Relaxed structures: Hf2VSe6

Biaxial strain was applied to a sheet of Hf2VSe6 in its plane. Positive strain is tensile. Only the atoms relaxed in the strained cells.

A sheet of Hf2VSe6, -1% biaxial strain in its plane, spin-polarized, relaxed in PBE (VASP):
9
Lattice="9.5509 0.003 0 -0.6831 3.5441 0 0 0 16.2514" pbc="T T F"
Se 5.017 0.967 6.518
Se 7.837 3.348 6.498
Se 1.807 2.186 6.578
V 3.061 0.59 8.126
Hf -0.285 1.783 8.121
Hf 5.724 2.941 8.13
Se 1.105 0.213 9.733
Se 3.631 2.538 9.674
Se 7.153 1.379 9.754

A sheet of Hf2VSe6, -0.5% biaxial strain in its plane, spin-polarized, relaxed in PBE (VASP):
9
Lattice="9.5991 0.003 0 -0.6866 3.562 0 0 0 16.2514" pbc="T T F"
Se 5.044 0.972 6.526
Se 7.876 3.365 6.505
Se 1.817 2.197 6.586
V 3.076 0.593 8.126
Hf -0.288 1.792 8.121
Hf 5.754 2.956 8.131
Se 1.109 0.214 9.725
Se 7.189 1.386 9.746
Se 3.649 2.551 9.665

A sheet of Hf2VSe6, +0.5% biaxial strain in its plane, spin-polarized, relaxed in PBE (VASP):
9
Lattice="9.6956 0.0031 0 -0.6935 3.5978 0 0 0 16.2514" pbc="T T F"
Se 5.097 0.982 6.543
Se 7.954 3.399 6.52
Se 1.835 2.219 6.603
V 3.107 0.599 8.126
Hf -0.293 1.809 8.119
Hf 5.814 2.986 8.132
Se 3.686 2.576 9.648
Se 1.118 0.215 9.708
Se 7.263 1.4 9.731

A sheet of Hf2VSe6, +1% biaxial strain in its plane, spin-polarized, relaxed in PBE (VASP):
9
Lattice="9.7439 0.0031 0 -0.6969 3.6157 0 0 0 16.2514" pbc="T T F"
Se 7.993 3.416 6.528
Se 5.123 0.987 6.552
Se 1.845 2.231 6.612
V 3.123 0.602 8.126
Hf -0.295 1.818 8.118
Hf 5.844 3.001 8.133
Se 3.704 2.589 9.639
Se 1.122 0.216 9.699
Se 7.299 1.407 9.724
